Relaxed structures: TiCoNiAl

In TiCoNiAl, every Ni atom was replaced by Cu or Ir. Each began in the structure of TiCoNiAl, and the atoms and the lattice relaxed within its symmetry.

TiCoNiAl (Pmmm), relaxed in r2SCAN (our DFT code):
{"group": "Pmmm", "cell": {"a": 2.847, "b": 4.092, "c": 4.221}, "sites": [["Al", "1d", 0.5, 0, 0.5], ["Co", "1a", 0, 0, 0], ["Ni", "1g", 0, 0.5, 0.5], ["Ti", "1f", 0.5, 0.5, 0]]}

TiCoNiAl (Pmmm), relaxed in OFR2 (VASP):
{"group": "Pmmm", "cell": {"a": 2.844, "b": 4.076, "c": 4.203}, "sites": [["Al", "1d", 0.5, 0, 0.5], ["Co", "1a", 0, 0, 0], ["Ni", "1g", 0, 0.5, 0.5], ["Ti", "1f", 0.5, 0.5, 0]]}

TiCoCuAl (Pmmm), relaxed in r2SCAN (our DFT code):
{"group": "Pmmm", "cell": {"a": 2.935, "b": 4.065, "c": 4.288}, "sites": [["Al", "1d", 0.5, 0, 0.5], ["Co", "1a", 0, 0, 0], ["Cu", "1g", 0, 0.5, 0.5], ["Ti", "1f", 0.5, 0.5, 0]]}

TiCoCuAl (Pmmm), relaxed in PBEsol (our DFT code):
{"group": "Pmmm", "cell": {"a": 2.937, "b": 4.04, "c": 4.268}, "sites": [["Al", "1d", 0.5, 0, 0.5], ["Co", "1a", 0, 0, 0], ["Cu", "1g", 0, 0.5, 0.5], ["Ti", "1f", 0.5, 0.5, 0]]}

TiCoCuAl (Pmmm), relaxed in OFR2 (VASP):
{"group": "Pmmm", "cell": {"a": 2.934, "b": 4.045, "c": 4.269}, "sites": [["Al", "1d", 0.5, 0, 0.5], ["Co", "1a", 0, 0, 0], ["Cu", "1g", 0, 0.5, 0.5], ["Ti", "1f", 0.5, 0.5, 0]]}

TiCoIrAl (Pmmm), spin-polarized, relaxed in r2SCAN (our DFT code):
{"group": "Pmmm", "cell": {"a": 2.989, "b": 4.227, "c": 4.262}, "sites": [["Al", "1d", 0.5, 0, 0.5], ["Co", "1a", 0, 0, 0], ["Ir", "1g", 0, 0.5, 0.5], ["Ti", "1f", 0.5, 0.5, 0]]}

TiCoIrAl (Pmmm), spin-polarized, relaxed in OFR2 (VASP):
{"group": "Pmmm", "cell": {"a": 2.98, "b": 4.2, "c": 4.242}, "sites": [["Al", "1d", 0.5, 0, 0.5], ["Co", "1a", 0, 0, 0], ["Ir", "1g", 0, 0.5, 0.5], ["Ti", "1f", 0.5, 0.5, 0]]}

TiCoIrAl (Pmmm), held on the lattice of TiCoNiAl, spin-polarized, relaxed in r2SCAN (our DFT code):
{"group": "Pmmm", "cell": {"a": 2.847, "b": 4.093, "c": 4.221}, "sites": [["Al", "1d", 0.5, 0, 0.5], ["Co", "1a", 0, 0, 0], ["Ir", "1g", 0, 0.5, 0.5], ["Ti", "1f", 0.5, 0.5, 0]]}

TiCoIrAl (Pmmm), held on the lattice of TiCoNiAl, spin-polarized, relaxed in OFR2 (VASP):
{"group": "Pmmm", "cell": {"a": 2.845, "b": 4.076, "c": 4.203}, "sites": [["Al", "1d", 0.5, 0, 0.5], ["Co", "1a", 0, 0, 0], ["Ir", "1g", 0, 0.5, 0.5], ["Ti", "1f", 0.5, 0.5, 0]]}
